Trigonal Cd3HfRh8 from first principles

This crystal was derived from Mg3HfCo8 (P3m1) by replacing Co by Rh, then replacing Mg by Cd.

How was it computed?
Structure relaxed by r2SCAN in our DFT code. Also run on that structure: the hybrid HSE06 (our DFT code). Relaxed separately: PBEsol (our DFT code) and the machine-learned potential MACE-MPA-0.

Computing times, on virtual CPUs of a shared AMD EPYC server
Method | k-points | One run
r2SCAN (our DFT code) | 7×7×4 | 2.2 min on 1 CPU
r2SCAN (VASP) | 7×7×4 | not given
PBEsol (our DFT code) | 7×7×4 | 1.7 min on 1 CPU
MS-B86bl (VASP) | 7×7×4 | not given
r2SCAN+rVV10+SOC (our DFT code) | 7×7×4 | 3.2 min on 2 CPUs
HSE06 (our DFT code) | 7×7×4 | 1.9 min on 8 CPUs
MACE-MPA-0 | n/a | under 1 s on 1 CPU
One run is the wall time to compute the 12-atom cell from scratch, at fixed geometry with those k-points, plus any analysis of its bands, orbitals and charges, which differs between methods.

HSE06 tends to make a metal's bands too wide and its moments too large, so a GGA is often nearer to measurement. The density of states is a broadened average over interpolated bands, and can be 20% or more from the value at the Fermi level itself.

Where are the atoms?
The crystal is trigonal (P3m1). Its primitive cell in extended XYZ format, in Å:
12
Lattice="5.1454 0 0 -2.5727 4.456 0 0 0 8.4064" pbc="T T T"
Cd 0 0 0.002
Cd 0 0 3.04
Cd 0 2.971 4.074
Rh 2.573 1.485 3.639
Rh 2.573 1.485 7.839
Rh 1.257 2.245 1.487
Rh 0 4.422 1.487
Rh -1.257 2.245 1.487
Rh 3.891 0.724 5.745
Rh 2.573 3.007 5.745
Rh 1.255 0.724 5.745
Hf 0 2.971 7.188

What does the calculation predict?
Formation energy (eV/atom): r2SCAN gives −0.238, PBEsol gives −0.184, MACE-MPA-0 gives −0.204
Volume per atom (Å³): r2SCAN gives 16.06, PBEsol gives 15.78, MACE-MPA-0 gives 16.34
Bulk modulus (GPa): MACE-MPA-0 gives 153
Density of states within 0.4 eV of E_F (states/eV per atom): r2SCAN gives 0.71, HSE06 gives 0.45, PBEsol gives 0.77

It has no band gap in r2SCAN, and the states at the Fermi level are mainly Rh d. It has none in HSE06 either.

What is known of its stability?
At 0 K, MACE-MPA-0 finds it unstable, with imaginary vibration at the zone centre (down to 37i cm⁻¹).